Relaxed structures: CdZn4Se5

In CdZn4Se5, every Cd atom was replaced by Mg, Mn or Pb. Each began in the structure of CdZn4Se5, and the atoms and the lattice relaxed within its symmetry.

CdZn4Se5 (R3m), relaxed in PBE (SIESTA):
{"group": "R3m", "cell": {"a": 4.145, "c": 51.0}, "sites": [["Cd", "3a", 0, 0, 0.9991], ["Se", "3a", 0, 0, 0.15], ["Se", "3a", 0, 0, 0.3538], ["Se", "3a", 0, 0, 0.5483], ["Se", "3a", 0, 0, 0.7518], ["Se", "3a", 0, 0, 0.9466], ["Zn", "3a", 0, 0, 0.1992], ["Zn", "3a", 0, 0, 0.4028], ["Zn", "3a", 0, 0, 0.5975], ["Zn", "3a", 0, 0, 0.8009]]}

MgZn4Se5 (R3m), relaxed in PBEsol (VASP):
{"group": "R3m", "cell": {"a": 4.024, "c": 49.502}, "sites": [["Mg", "3a", 0, 0, 0.0002], ["Se", "3a", 0, 0, 0.0523], ["Se", "3a", 0, 0, 0.2487], ["Se", "3a", 0, 0, 0.4513], ["Se", "3a", 0, 0, 0.6474], ["Se", "3a", 0, 0, 0.85], ["Zn", "3a", 0, 0, 0.1994], ["Zn", "3a", 0, 0, 0.402], ["Zn", "3a", 0, 0, 0.5981], ["Zn", "3a", 0, 0, 0.8006]]}

MgZn4Se5 (R3m), relaxed in PBE (SIESTA):
{"group": "R3m", "cell": {"a": 4.122, "c": 50.56}, "sites": [["Mg", "3a", 0, 0, 0.9999], ["Se", "3a", 0, 0, 0.15], ["Se", "3a", 0, 0, 0.3519], ["Se", "3a", 0, 0, 0.549], ["Se", "3a", 0, 0, 0.7509], ["Se", "3a", 0, 0, 0.9483], ["Zn", "3a", 0, 0, 0.1996], ["Zn", "3a", 0, 0, 0.4014], ["Zn", "3a", 0, 0, 0.5986], ["Zn", "3a", 0, 0, 0.8005]]}

MnZn4Se5 (R3m), spin-polarized, relaxed in PBEsol (VASP):
{"group": "R3m", "cell": {"a": 4.01, "c": 49.224}, "sites": [["Mn", "3a", 0, 0, 0.0006], ["Se", "3a", 0, 0, 0.0512], ["Se", "3a", 0, 0, 0.2492], ["Se", "3a", 0, 0, 0.4507], ["Se", "3a", 0, 0, 0.6484], ["Se", "3a", 0, 0, 0.85], ["Zn", "3a", 0, 0, 0.1996], ["Zn", "3a", 0, 0, 0.4011], ["Zn", "3a", 0, 0, 0.5988], ["Zn", "3a", 0, 0, 0.8004]]}

MnZn4Se5 (R3m), spin-polarized, relaxed in PBE (SIESTA):
{"group": "R3m", "cell": {"a": 4.11, "c": 50.332}, "sites": [["Mn", "3a", 0, 0, 0.0002], ["Se", "3a", 0, 0, 0.0508], ["Se", "3a", 0, 0, 0.2495], ["Se", "3a", 0, 0, 0.4505], ["Se", "3a", 0, 0, 0.6489], ["Se", "3a", 0, 0, 0.85], ["Zn", "3a", 0, 0, 0.1998], ["Zn", "3a", 0, 0, 0.4007], ["Zn", "3a", 0, 0, 0.5992], ["Zn", "3a", 0, 0, 0.8002]]}

PbZn4Se5 (R3m), unstable to distortion according to a learned potential, relaxed in PBE (SIESTA):
{"group": "R3m", "cell": {"a": 4.143, "c": 54.262}, "sites": [["Pb", "3a", 0, 0, 0.0016], ["Se", "3a", 0, 0, 0.0604], ["Se", "3a", 0, 0, 0.2442], ["Se", "3a", 0, 0, 0.4555], ["Se", "3a", 0, 0, 0.6383], ["Se", "3a", 0, 0, 0.8498], ["Zn", "3a", 0, 0, 0.1973], ["Zn", "3a", 0, 0, 0.4088], ["Zn", "3a", 0, 0, 0.5913], ["Zn", "3a", 0, 0, 0.8028]]}

MgZn4Se5 (R3m), held on the lattice of CdZn4Se5, relaxed in PBEsol (VASP):
{"group": "R3m", "cell": {"a": 4.044, "c": 49.873}, "sites": [["Mg", "3a", 0, 0, 0.9998], ["Se", "3a", 0, 0, 0.15], ["Se", "3a", 0, 0, 0.3526], ["Se", "3a", 0, 0, 0.5488], ["Se", "3a", 0, 0, 0.7513], ["Se", "3a", 0, 0, 0.9477], ["Zn", "3a", 0, 0, 0.1993], ["Zn", "3a", 0, 0, 0.4019], ["Zn", "3a", 0, 0, 0.598], ["Zn", "3a", 0, 0, 0.8006]]}

MgZn4Se5 (R3m), held on the lattice of CdZn4Se5, relaxed in PBE (SIESTA):
{"group": "R3m", "cell": {"a": 4.144, "c": 51.006}, "sites": [["Mg", "3a", 0, 0, 0], ["Se", "3a", 0, 0, 0.15], ["Se", "3a", 0, 0, 0.352], ["Se", "3a", 0, 0, 0.549], ["Se", "3a", 0, 0, 0.751], ["Se", "3a", 0, 0, 0.9482], ["Zn", "3a", 0, 0, 0.1995], ["Zn", "3a", 0, 0, 0.4015], ["Zn", "3a", 0, 0, 0.5984], ["Zn", "3a", 0, 0, 0.8005]]}
